Computed properties of Sb2PClI2 (Pmc21)

Sb2PClI2 was derived from Sb2AsClI2 (Pmc21; itself made from SbSeI by substitution) by replacing As by P.

The geometry is from PBE+D3(BJ) (our DFT code, 420 eV cutoff) under symmetry constraints. Single-point runs followed with the hybrid HSE06@PBE (GPAW) and r2SCAN+D3(BJ)-ATM (our DFT code).

Computing times, on virtual CPUs of a shared Intel Xeon (Granite Rapids) server
Method | k-points | One run
PBE+D3(BJ) (our DFT code) | 7×3×3 | 3.2 min on 1 CPU
r2SCAN+D3(BJ)-ATM (our DFT code) | 7×3×3 | 1.8 min on 2 CPUs
HSE06@PBE (GPAW) | 4×2×2 | not given
One run is the wall time to compute the 12-atom cell from scratch, at fixed geometry with those k-points, plus any analysis of its bands, orbitals and charges, which differs between methods.

A machine-learned potential finds that this structure, once disturbed, distorts and gains at least 12 meV per atom. Spin-orbit coupling is left out of the properties listed below, though the crystal holds I. The formation energy's elemental references include the I2 molecule and orthorhombic P. In PBE+D3(BJ), the valence edge lies off the points of symmetry and was only roughly located, which at times puts the hole mass 10% or more off.

Orthorhombic, Pmc21 (No. 26), with a = 4.000 Å, b = 10.393 Å, c = 8.595 Å
Cl 2b (1/2, 0.2981, 0.330)
P 2a (0, 0.1986, 0.666)
Sb 2a (0, 0.1165, 0.390), 2b (1/2, 0.6349, 0.155)
I 2a (0, 0.5867, 0.456), 2b (1/2, 0.0729, 0.004)

Property | Method and value
Band gap (eV) | PBE+D3(BJ) gives 0.48, HSE06@PBE gives 0.94, r2SCAN+D3(BJ)-ATM gives 0.63
Formation energy (eV/atom) | PBE+D3(BJ) gives −0.400
Volume per atom (Å³) | PBE+D3(BJ) gives 29.77
Harmonic-mean electron mass (m_e) | PBE+D3(BJ) gives 0.472
Harmonic-mean hole mass (m_e) | PBE+D3(BJ) gives 0.86

In PBE+D3(BJ) the gap is indirect; the valence edge is mainly P p and I p; the conduction edge is mainly Sb p.